Relaxed structures: Mg2Sn

Shear strain was applied to Mg2Sn between [001] and [110]. The strain is the decrease of the right angle between them, in hundredths of a radian. Only the atoms relaxed in the strained cells.

Mg2Sn (Fm-3m), +1.5% shear strain between [001] and [110], relaxed in PBE (VASP):
{"group": "C2/m", "cell": {"a": 8.282, "b": 4.816, "c": 4.816, "beta": 124.69}, "sites": [["Mg", "4i", 0.2499, 0.5, 0.2519], ["Sn", "2a", 0, 0, 0]]}

Mg2Sn (Fm-3m), +1.5% shear strain between [001] and [110], relaxed in optB88-vdW (SIESTA):
{"group": "C2/m", "cell": {"a": 8.283, "b": 4.816, "c": 4.817, "beta": 124.69}, "sites": [["Mg", "4i", 0.25, 0.5, 0.2514], ["Sn", "2a", 0, 0, 0]]}

Mg2Sn (Fm-3m), +3% shear strain between [001] and [110], relaxed in PBE (VASP):
{"group": "C2/m", "cell": {"a": 8.223, "b": 4.816, "c": 4.816, "beta": 124.11}, "sites": [["Mg", "4i", 0.2498, 0.5, 0.2537], ["Sn", "2a", 0, 0, 0]]}

Mg2Sn (Fm-3m), +3% shear strain between [001] and [110], relaxed in optB88-vdW (SIESTA):
{"group": "C2/m", "cell": {"a": 8.224, "b": 4.816, "c": 4.817, "beta": 124.11}, "sites": [["Mg", "4i", 0.2499, 0.5, 0.2534], ["Sn", "2a", 0, 0, 0]]}

Mg2Sn (Fm-3m), +4.5% shear strain between [001] and [110], relaxed in PBE (VASP):
{"group": "C2/m", "cell": {"a": 8.164, "b": 4.816, "c": 4.817, "beta": 123.54}, "sites": [["Mg", "4i", 0.2495, 0.5, 0.2554], ["Sn", "2a", 0, 0, 0]]}

Mg2Sn (Fm-3m), +4.5% shear strain between [001] and [110], relaxed in r2SCAN (GPAW):
{"group": "C2/m", "cell": {"a": 8.101, "b": 4.779, "c": 4.78, "beta": 123.54}, "sites": [["Mg", "4i", 0.2495, 0.5, 0.2538], ["Sn", "2a", 0, 0, 0]]}

Mg2Sn (Fm-3m), +4.5% shear strain between [001] and [110], relaxed in optB88-vdW (SIESTA):
{"group": "C2/m", "cell": {"a": 8.166, "b": 4.816, "c": 4.818, "beta": 123.54}, "sites": [["Mg", "4i", 0.2496, 0.5, 0.255], ["Sn", "2a", 0, 0, 0]]}
